MgZnV2F10 (C2)

MgZnV2F10 was derived from MgVF5 (C2/c) by replacing 50% of the Mg by Zn in an ordered pattern.

Method
r2SCAN: meta-GGA DFT (VASP), gave the structure
HSE06: hybrid DFT (Quantum ESPRESSO), at the r2SCAN geometry
PBEsol: plane-wave DFT (GPAW), relaxed for itself

Computing times, on virtual CPUs of a shared Intel Xeon server
Method | k-points | One run
r2SCAN (VASP) | 5×5×4 | not given
r2SCAN (GPAW) | 5×5×4 | 19 min on 8 CPUs
PBEsol (GPAW) | 5×5×4 | 4.7 min on 8 CPUs
SCAN (GPAW) | 5×5×4 | 19 min on 8 CPUs
HSE06 (Quantum ESPRESSO) | 3×3×2 | not given
One run is the wall time to compute the 14-atom cell from scratch, at fixed geometry with those k-points, plus any analysis of its bands, orbitals and charges, which differs between methods.

The spins were started parallel, and another order may lie lower.

Structure
The crystal is monoclinic (C2). Its primitive cell in POSCAR format:
MgZnV2F10
1.0
4.252 -3.0548 -0.0013
4.252 3.0548 -0.0013
-3.3121 0 6.6566
F Zn Mg V
10 1 1 2
Direct
0.8736 0.1264 0.25
0.1246 0.8754 0.75
0.2861 0.2104 0.1363
0.7896 0.7139 0.3637
0.3257 0.7202 0.4483
0.2798 0.6743 0.0517
0.6713 0.2799 0.5408
0.7201 0.3287 0.9592
0.2078 0.2842 0.6375
0.7158 0.7922 0.8625
0.4692 0.5308 0.75
0.5332 0.4668 0.25
0.0001 0.9967 0.498
0.0033 0.9999 0.002

Properties
Property | Method and value
Band gap (eV) | r2SCAN gives 0.99, HSE06 gives 3.27, PBEsol gives 0.03
Formation energy (eV/atom) | r2SCAN gives −3.227, PBEsol gives −2.792
Spin moment per atom (μB) | r2SCAN gives 0.29, HSE06 gives 0.29, PBEsol gives 0.29
Volume per atom (Å³) | r2SCAN gives 12.35, PBEsol gives 12.38

In r2SCAN the valence edge is mainly V d; the conduction edge is mainly V d.

Stability
At 0 K, the machine-learned potential MACE-MPA-0 finds it unstable against strain.